Crystal record: CoPt5Fe2 (I4/mmm)

This crystal was modelled from Ni3Fe (Pm-3m) by replacing 83.3% of the Ni by Pt in an ordered pattern, then replacing Ni by Co.

r2SCAN: meta-GGA DFT, gave the structure
HSEsol: hybrid DFT, relaxed for itself
PBEsol: plane-wave DFT, relaxed for itself

Computing times, on virtual CPUs of a shared AMD EPYC server
Method | k-points | One run
r2SCAN | 10×10×10 | 2.2 min on 2 CPUs
PBEsol | 10×10×10 | 2.3 min on 1 CPU
HSEsol | 8×8×8 | 80 s on 16 CPUs
PBEsol+DMFT (w2dynamics) | 10×10×10 | not given
One run is the wall time to compute the 8-atom cell from scratch, at fixed geometry with those k-points, plus any analysis of its bands, orbitals and charges, which differs between methods. DMFT's k-points and times are for primitive cells, which can have fewer atoms, and one run covers its bands and all the iterations of its loop.

A machine-learned potential finds that this structure, once disturbed, distorts and gains at least 6 meV per atom. r2SCAN tends to overstate a metal's moments. HSEsol tends to make a metal's bands too wide and its moments too large, so a GGA is often nearer to measurement. HSEsol is HSE06's screened hybrid on PBEsol in place of PBE. Bulk CoPt5Fe2 was computed with parallel spins. At its relaxed geometry under PBEsol, the lower of two antiparallel starts ends within 15 meV per magnetic atom, so the true order is left open.

The crystal is tetragonal (I4/mmm). Its primitive cell in extended XYZ format, in Å:
8
Lattice="-2.7317 -2.7317 3.8134 2.7317 -2.7317 3.8134 2.7317 2.7317 3.8134" pbc="T T T"
Fe 0 0 0
Fe 0 0 3.813
Pt 1.366 -1.366 1.907
Pt 1.366 -1.366 5.72
Pt -1.366 -1.366 1.907
Pt 1.366 1.366 1.907
Pt 2.732 0 3.813
Co 0 -2.732 3.813

Property | Method and value
Formation energy (eV/atom) | r2SCAN gives −0.291, PBEsol gives −0.162
Spin moment per atom (μB) | r2SCAN gives 1.36, HSEsol gives 1.46, PBEsol gives 1.22
Volume per atom (Å³) | r2SCAN gives 14.23, HSEsol gives 14.03, PBEsol gives 13.82
Bulk modulus (GPa) | PBEsol gives 249

It has no band gap in r2SCAN, and the states at the Fermi level are mainly Pt d and Fe d. It has none in HSEsol either. The machine-learned potential PET-OMat-S disagrees on the bulk modulus, giving 180 GPa. Dynamical mean-field theory (PBEsol+DMFT in w2dynamics; U = 7.3 eV and J = 0.88 eV on Co d; U = 6.6 eV and J = 0.82 eV on Fe d) describes the paramagnet at 600 K. Such results depend on U and J. The paramagnet is a bad metal, in which d electrons of Fe scatter too strongly to form quasiparticles, so it has no mass enhancement. It has unscreened d moments of up to 2.8 μB.

At 0 K, r2SCAN finds no imaginary vibration at the zone centre.